Relaxed structures: Co2NiSi6

Hydrostatic pressure was applied to Co2NiSi6. The atoms and the lattice relaxed at each pressure.

Co2NiSi6 (P-3m1), at 2 GPa, relaxed in PBEsol (Quantum ESPRESSO):
{"group": "P-3m1", "cell": {"a": 3.745, "c": 9.231}, "sites": [["Co", "2d", "1/3", "2/3", 0.3324], ["Ni", "1a", 0, 0, 0], ["Si", "2c", 0, 0, 0.2545], ["Si", "2d", "1/3", "2/3", 0.0878], ["Si", "2d", "1/3", "2/3", 0.5812]]}

Co2NiSi6 (P-3m1), at 4 GPa, relaxed in PBEsol (Quantum ESPRESSO):
{"group": "P-3m1", "cell": {"a": 3.732, "c": 9.2}, "sites": [["Co", "2d", "1/3", "2/3", 0.3323], ["Ni", "1a", 0, 0, 0], ["Si", "2c", 0, 0, 0.2544], ["Si", "2d", "1/3", "2/3", 0.0877], ["Si", "2d", "1/3", "2/3", 0.5812]]}

Co2NiSi6 (P-3m1), at 6 GPa, relaxed in PBEsol (Quantum ESPRESSO):
{"group": "P-3m1", "cell": {"a": 3.721, "c": 9.171}, "sites": [["Co", "2d", "1/3", "2/3", 0.3323], ["Ni", "1a", 0, 0, 0], ["Si", "2c", 0, 0, 0.2543], ["Si", "2d", "1/3", "2/3", 0.0876], ["Si", "2d", "1/3", "2/3", 0.5812]]}

Co2NiSi6 (P-3m1), at 8 GPa, relaxed in PBEsol (Quantum ESPRESSO):
{"group": "P-3m1", "cell": {"a": 3.71, "c": 9.143}, "sites": [["Co", "2d", "1/3", "2/3", 0.3323], ["Ni", "1a", 0, 0, 0], ["Si", "2c", 0, 0, 0.2543], ["Si", "2d", "1/3", "2/3", 0.0875], ["Si", "2d", "1/3", "2/3", 0.5813]]}
